LiPbCr2F9 (C2/c)

The starting structure is that of NaPbFe2F9 (C2/c), with Fe replaced by Cr, and Na replaced by Li.

VASP relaxed the atoms and the lattice in PBE+U, with PBE PAW potentials (Li_sv, F, Cr_pv, Pb_d), a 520 eV cutoff, Gaussian smearing of 0.05 eV, U = 3.7 eV on Cr d and 4×4×3 k-points along the computed cell's own vectors. r2SCAN was run once at that geometry, with no U, from the same starting spins. Its potential for Cr has the 3p shell in the core. The spins are collinear and spin–orbit coupling is left out, so no moment has an orbital part. An atom's moment is the part within a sphere round it, so the atoms' moments needn't add up to the cell's. In a test, such moments on V to Ni lay typically 0.2 to 0.4 μB from measured ordered moments. In a test, a search of spin orders like the one below ended with antiparallel spins for three in four known antiferromagnets, and with parallel ones for seven in eight ferromagnets.

Computing times, on virtual CPUs of a shared Intel Xeon server
Method | k-points | Work | Runs | Total CPU time
PBE+U (VASP) | 4×4×3 | 1 cell of 26 atoms, relaxed | 6 | 6 h
r2SCAN (VASP) | 4×4×3 | 1 cell of 26 atoms, fixed geometry | 1 | 2.9 h
A total includes any relaxation, mostly from another method's geometry, and further runs for band edges, spin states, other properties or references, whose cells and meshes can differ.

A machine-learned potential finds that the relaxed structure, once disturbed, distorts and gains about 6 meV per atom or more. The PBE+U formation energy is against the pure elements, each relaxed by the same method but with no U on Cr. It includes the fitted corrections of Wang et al. (2021) that the Materials Project uses: −0.462 eV for each F and −1.999 eV for each Cr. In a test on known compounds, such values lay typically 0.05 eV per atom from measured enthalpies, and over 0.18 in one case of ten. It doesn't show whether the crystal is stable against other compounds.

Property | Method and value
Net spin moment of the 26-atom cell | PBE+U gives 0.00 μB, r2SCAN gives 0.00 μB
Formation energy | PBE+U gives −2.989 eV/atom
Volume | PBE+U gives 13.57 Å³ per atom

In PBE+U the state given has antiparallel spins that cancel, and a gap at the computed k-points. Its spins started with sizes of 4 μB on Cr. The crystal was first relaxed from a start with parallel spins, and two other patterns of signs were then tried at that geometry. The lower lay 4 meV per atom of Cr below the first state, so it was relaxed in its turn and is the one given. The first had parallel spins, with a net moment of 12.00 μB for this cell. So small a difference leaves the true order open. The relaxation kept the symmetry of the atoms and their starting spins. Any distortions of under 0.02 Å were then averaged out.

The crystal is monoclinic (C2/c). Its 26-atom cell in extended XYZ format, in Å:
26
Lattice="3.4612 -6.7607 0.0864 3.4612 6.7607 0.0864 -0.2407 0 7.5339" pbc="T T T"
Li 1.731 3.38 0.043
Li 1.61 -3.38 3.81
F 3.794 -4.872 3.497
F 2.888 4.872 4.21
F 3.008 -4.872 0.443
F 3.674 4.872 7.264
F 3.401 6.324 1.97
F 3.281 -6.324 5.737
F 5.018 -2.83 2.016
F 1.663 2.83 5.69
F 1.784 -2.83 1.923
F 4.898 2.83 5.783
F 3.207 2.326 3.61
F 3.475 -2.326 4.097
F 3.595 2.326 0.33
F 3.086 -2.326 7.377
F 4.802 -0.335 7.543
F 1.88 0.335 0.164
F 1.76 -0.335 3.931
F 4.922 0.335 3.776
Cr -0.12 0 3.767
Cr 0 0 0
Cr 1.61 3.38 3.81
Cr 1.731 -3.38 0.043
Pb 3.401 -0.9 1.97
Pb 3.281 0.9 5.737

Spin moments in μB, in the same order of atoms:
PBE+U: 0.00 0.00 0.00 0.00 0.00 0.00 0.00 0.00 0.00 0.00 0.00 0.00 0.00 0.00 0.00 0.00 0.00 0.00 0.00 0.00 2.90 −2.90 −2.91 2.91 0.00 0.00
r2SCAN: 0.00 0.00 0.00 0.00 0.00 0.00 0.00 0.00 −0.01 −0.01 0.01 0.01 −0.02 −0.02 0.02 0.02 −0.02 −0.02 0.02 0.02 2.84 −2.84 −2.86 2.86 0.00 0.00